Relaxed structures: Ta5VCN5

In Ta5VCN5, one V atom in 4 was replaced by Sn or W. All runs used one cell of 48 atoms, in which the atoms and the lattice relaxed.

Sn substituting for V in Ta5VCN5 (P3m1), 1 in 4, relaxed in r2SCAN:
{"group": "P3m1", "cell": {"a": 5.895, "c": 17.106}, "sites": [["C", "1b", "1/3", "2/3", 0.4991], ["C", "3d", 0.3334, 0.1667, 0.4992], ["N", "1b", "1/3", "2/3", 0.0058], ["N", "1b", "1/3", "2/3", 0.1607], ["N", "1b", "1/3", "2/3", 0.3291], ["N", "1b", "1/3", "2/3", 0.6694], ["N", "1b", "1/3", "2/3", 0.8359], ["N", "3d", 0.3334, 0.1667, 0.6694], ["N", "3d", 0.3339, 0.167, 0.8358], ["N", "3d", 0.3341, 0.1671, 0.3291], ["N", "3d", 0.3448, 0.1724, 0.0001], ["N", "3d", 0.3458, 0.1729, 0.1663], ["Sn", "1a", 0, 0, 0.0836], ["Ta", "1a", 0, 0, 0.2482], ["Ta", "1a", 0, 0, 0.4165], ["Ta", "1a", 0, 0, 0.5821], ["Ta", "1a", 0, 0, 0.7514], ["Ta", "1a", 0, 0, 0.9186], ["Ta", "3d", 0, 0.5, 0.582], ["Ta", "3d", 0.0002, 0.5001, 0.4161], ["Ta", "3d", 0.0002, 0.5001, 0.7517], ["Ta", "3d", 0.5003, 0.0007, 0.2459], ["Ta", "3d", 0.5006, 0.0012, 0.9208], ["V", "3d", 0.008, 0.504, 0.0835]]}

Sn substituting for V in Ta5VCN5 (P3m1), 1 in 4, relaxed in PBEsol:
{"group": "P3m1", "cell": {"a": 5.866, "c": 17.031}, "sites": [["C", "1b", "1/3", "2/3", 0.4992], ["C", "3d", 0.3334, 0.1667, 0.4992], ["N", "1b", "1/3", "2/3", 0.0058], ["N", "1b", "1/3", "2/3", 0.1605], ["N", "1b", "1/3", "2/3", 0.3292], ["N", "1b", "1/3", "2/3", 0.6694], ["N", "1b", "1/3", "2/3", 0.8358], ["N", "3d", 0.3334, 0.1667, 0.6694], ["N", "3d", 0.3339, 0.1669, 0.8358], ["N", "3d", 0.334, 0.167, 0.3291], ["N", "3d", 0.3469, 0.1735, 0.9999], ["N", "3d", 0.3478, 0.1739, 0.1664], ["Sn", "1a", 0, 0, 0.0836], ["Ta", "1a", 0, 0, 0.248], ["Ta", "1a", 0, 0, 0.4162], ["Ta", "1a", 0, 0, 0.5823], ["Ta", "1a", 0, 0, 0.7515], ["Ta", "1a", 0, 0, 0.9188], ["Ta", "3d", 0, 0.5, 0.5823], ["Ta", "3d", 0.0002, 0.5001, 0.4158], ["Ta", "3d", 0.0003, 0.5001, 0.7517], ["Ta", "3d", 0.5004, 0.0007, 0.246], ["Ta", "3d", 0.5006, 0.0012, 0.9207], ["V", "3d", 0.0064, 0.5032, 0.0834]]}

W substituting for V in Ta5VCN5 (P3m1), 1 in 4, relaxed in r2SCAN:
{"group": "P3m1", "cell": {"a": 5.863, "c": 17.083}, "sites": [["C", "1b", "1/3", "2/3", 0.4988], ["C", "3d", 0.3335, 0.1668, 0.4989], ["N", "1b", "1/3", "2/3", 0.0057], ["N", "1b", "1/3", "2/3", 0.1604], ["N", "1b", "1/3", "2/3", 0.3273], ["N", "1b", "1/3", "2/3", 0.6699], ["N", "1b", "1/3", "2/3", 0.8378], ["N", "3d", 0.3334, 0.1667, 0.0058], ["N", "3d", 0.3335, 0.1667, 0.6699], ["N", "3d", 0.3335, 0.1668, 0.1603], ["N", "3d", 0.3338, 0.1669, 0.8374], ["N", "3d", 0.3339, 0.1669, 0.3277], ["Ta", "1a", 0, 0, 0.2468], ["Ta", "1a", 0, 0, 0.4159], ["Ta", "1a", 0, 0, 0.5821], ["Ta", "1a", 0, 0, 0.752], ["Ta", "1a", 0, 0, 0.9199], ["Ta", "3d", 0, 0.5, 0.5821], ["Ta", "3d", 0.0007, 0.5003, 0.245], ["Ta", "3d", 0.0007, 0.5004, 0.9216], ["Ta", "3d", 0.5, 0, 0.7522], ["Ta", "3d", 0.5, 0.0001, 0.4156], ["V", "3d", 0.0026, 0.5013, 0.0834], ["W", "1a", 0, 0, 0.0834]]}

W substituting for V in Ta5VCN5 (P3m1), 1 in 4, relaxed in PBEsol:
{"group": "P3m1", "cell": {"a": 5.835, "c": 17.003}, "sites": [["C", "1b", "1/3", "2/3", 0.4988], ["C", "3d", 0.3335, 0.1668, 0.4989], ["N", "1b", "1/3", "2/3", 0.0059], ["N", "1b", "1/3", "2/3", 0.1603], ["N", "1b", "1/3", "2/3", 0.3274], ["N", "1b", "1/3", "2/3", 0.6698], ["N", "1b", "1/3", "2/3", 0.8377], ["N", "3d", 0.3335, 0.1667, 0.6698], ["N", "3d", 0.3338, 0.1669, 0.8373], ["N", "3d", 0.3339, 0.1669, 0.3278], ["N", "3d", 0.3341, 0.1671, 0.0059], ["N", "3d", 0.3342, 0.1671, 0.1603], ["Ta", "1a", 0, 0, 0.2466], ["Ta", "1a", 0, 0, 0.4156], ["Ta", "1a", 0, 0, 0.5823], ["Ta", "1a", 0, 0, 0.7521], ["Ta", "1a", 0, 0, 0.9201], ["Ta", "3d", 0, 0.5, 0.5823], ["Ta", "3d", 0.0006, 0.5003, 0.2449], ["Ta", "3d", 0.0007, 0.5003, 0.9217], ["Ta", "3d", 0.5, 0, 0.7523], ["Ta", "3d", 0.5, 0, 0.4153], ["V", "3d", 0.0022, 0.5011, 0.0834], ["W", "1a", 0, 0, 0.0834]]}
